Relaxed structures: YZr2N3

In YZr2N3, every Zr atom was replaced by Ti or Hf. Each began in the structure of YZr2N3, and the atoms and the lattice relaxed within its symmetry.

YZr2N3 (P-3m1), relaxed in rev-vdW-DF2 (VASP):
{"group": "P-3m1", "cell": {"a": 3.292, "c": 8.117}, "sites": [["N", "1b", 0, 0, 0.5], ["N", "2d", "1/3", "2/3", 0.8186], ["Y", "1a", 0, 0, 0], ["Zr", "2d", "1/3", "2/3", 0.3388]]}

YZr2N3 (P-3m1), relaxed in r2SCAN+D3(BJ)-ATM (our DFT code):
{"group": "P-3m1", "cell": {"a": 3.291, "c": 8.115}, "sites": [["N", "1b", 0, 0, 0.5], ["N", "2d", "1/3", "2/3", 0.8185], ["Y", "1a", 0, 0, 0], ["Zr", "2d", "1/3", "2/3", 0.339]]}

YZr2N3 (P-3m1), relaxed in SCAN+rVV10 (VASP):
{"group": "P-3m1", "cell": {"a": 3.292, "c": 8.116}, "sites": [["N", "1b", 0, 0, 0.5], ["N", "2d", "1/3", "2/3", 0.8187], ["Y", "1a", 0, 0, 0], ["Zr", "2d", "1/3", "2/3", 0.3393]]}

YZr2N3 (P-3m1), relaxed in LDA (SIESTA):
{"group": "P-3m1", "cell": {"a": 3.259, "c": 8.038}, "sites": [["N", "1b", 0, 0, 0.5], ["N", "2d", "1/3", "2/3", 0.8185], ["Y", "1a", 0, 0, 0], ["Zr", "2d", "1/3", "2/3", 0.3386]]}

YTi2N3 (P-3m1), relaxed in PBEsol (our DFT code):
{"group": "P-3m1", "cell": {"a": 3.104, "c": 7.685}, "sites": [["N", "1b", 0, 0, 0.5], ["N", "2d", "1/3", "2/3", 0.8033], ["Ti", "2d", "1/3", "2/3", 0.3464], ["Y", "1a", 0, 0, 0]]}

YTi2N3 (P-3m1), relaxed in rev-vdW-DF2 (VASP):
{"group": "P-3m1", "cell": {"a": 3.127, "c": 7.715}, "sites": [["N", "1b", 0, 0, 0.5], ["N", "2d", "1/3", "2/3", 0.8043], ["Ti", "2d", "1/3", "2/3", 0.3467], ["Y", "1a", 0, 0, 0]]}

YTi2N3 (P-3m1), relaxed in r2SCAN+D3(BJ)-ATM (our DFT code):
{"group": "P-3m1", "cell": {"a": 3.122, "c": 7.71}, "sites": [["N", "1b", 0, 0, 0.5], ["N", "2d", "1/3", "2/3", 0.8041], ["Ti", "2d", "1/3", "2/3", 0.3468], ["Y", "1a", 0, 0, 0]]}

YTi2N3 (P-3m1), relaxed in SCAN+rVV10 (VASP):
{"group": "P-3m1", "cell": {"a": 3.129, "c": 7.72}, "sites": [["N", "1b", 0, 0, 0.5], ["N", "2d", "1/3", "2/3", 0.8047], ["Ti", "2d", "1/3", "2/3", 0.3465], ["Y", "1a", 0, 0, 0]]}

YHf2N3 (P-3m1), relaxed in rev-vdW-DF2 (VASP):
{"group": "P-3m1", "cell": {"a": 3.255, "c": 8.064}, "sites": [["Hf", "2d", "1/3", "2/3", 0.3381], ["N", "1b", 0, 0, 0.5], ["N", "2d", "1/3", "2/3", 0.8124], ["Y", "1a", 0, 0, 0]]}

YHf2N3 (P-3m1), relaxed in r2SCAN+D3(BJ)-ATM (our DFT code):
{"group": "P-3m1", "cell": {"a": 3.256, "c": 8.069}, "sites": [["Hf", "2d", "1/3", "2/3", 0.338], ["N", "1b", 0, 0, 0.5], ["N", "2d", "1/3", "2/3", 0.8124], ["Y", "1a", 0, 0, 0]]}

YHf2N3 (P-3m1), relaxed in SCAN+rVV10 (VASP):
{"group": "P-3m1", "cell": {"a": 3.242, "c": 8.042}, "sites": [["Hf", "2d", "1/3", "2/3", 0.3386], ["N", "1b", 0, 0, 0.5], ["N", "2d", "1/3", "2/3", 0.8109], ["Y", "1a", 0, 0, 0]]}

YHf2N3 (P-3m1), relaxed in LDA (SIESTA):
{"group": "P-3m1", "cell": {"a": 3.221, "c": 7.984}, "sites": [["Hf", "2d", "1/3", "2/3", 0.3383], ["N", "1b", 0, 0, 0.5], ["N", "2d", "1/3", "2/3", 0.8126], ["Y", "1a", 0, 0, 0]]}

YTi2N3 (P-3m1), held on the lattice of YZr2N3, relaxed in r2SCAN (our DFT code):
{"group": "P-3m1", "cell": {"a": 3.298, "c": 8.131}, "sites": [["N", "1b", 0, 0, 0.5], ["N", "2d", "1/3", "2/3", 0.8081], ["Ti", "2d", "1/3", "2/3", 0.3491], ["Y", "1a", 0, 0, 0]]}

YTi2N3 (P-3m1), held on the lattice of YZr2N3, relaxed in PBEsol (our DFT code):
{"group": "P-3m1", "cell": {"a": 3.272, "c": 8.074}, "sites": [["N", "1b", 0, 0, 0.5], ["N", "2d", "1/3", "2/3", 0.8061], ["Ti", "2d", "1/3", "2/3", 0.3478], ["Y", "1a", 0, 0, 0]]}

YTi2N3 (P-3m1), held on the lattice of YZr2N3, relaxed in rev-vdW-DF2 (VASP):
{"group": "P-3m1", "cell": {"a": 3.292, "c": 8.117}, "sites": [["N", "1b", 0, 0, 0.5], ["N", "2d", "1/3", "2/3", 0.8076], ["Ti", "2d", "1/3", "2/3", 0.3485], ["Y", "1a", 0, 0, 0]]}

YTi2N3 (P-3m1), held on the lattice of YZr2N3, relaxed in r2SCAN+D3(BJ)-ATM (our DFT code):
{"group": "P-3m1", "cell": {"a": 3.291, "c": 8.116}, "sites": [["N", "1b", 0, 0, 0.5], ["N", "2d", "1/3", "2/3", 0.8079], ["Ti", "2d", "1/3", "2/3", 0.3491], ["Y", "1a", 0, 0, 0]]}

YTi2N3 (P-3m1), held on the lattice of YZr2N3, relaxed in SCAN+rVV10 (VASP):
{"group": "P-3m1", "cell": {"a": 3.292, "c": 8.116}, "sites": [["N", "1b", 0, 0, 0.5], ["N", "2d", "1/3", "2/3", 0.8074], ["Ti", "2d", "1/3", "2/3", 0.3489], ["Y", "1a", 0, 0, 0]]}
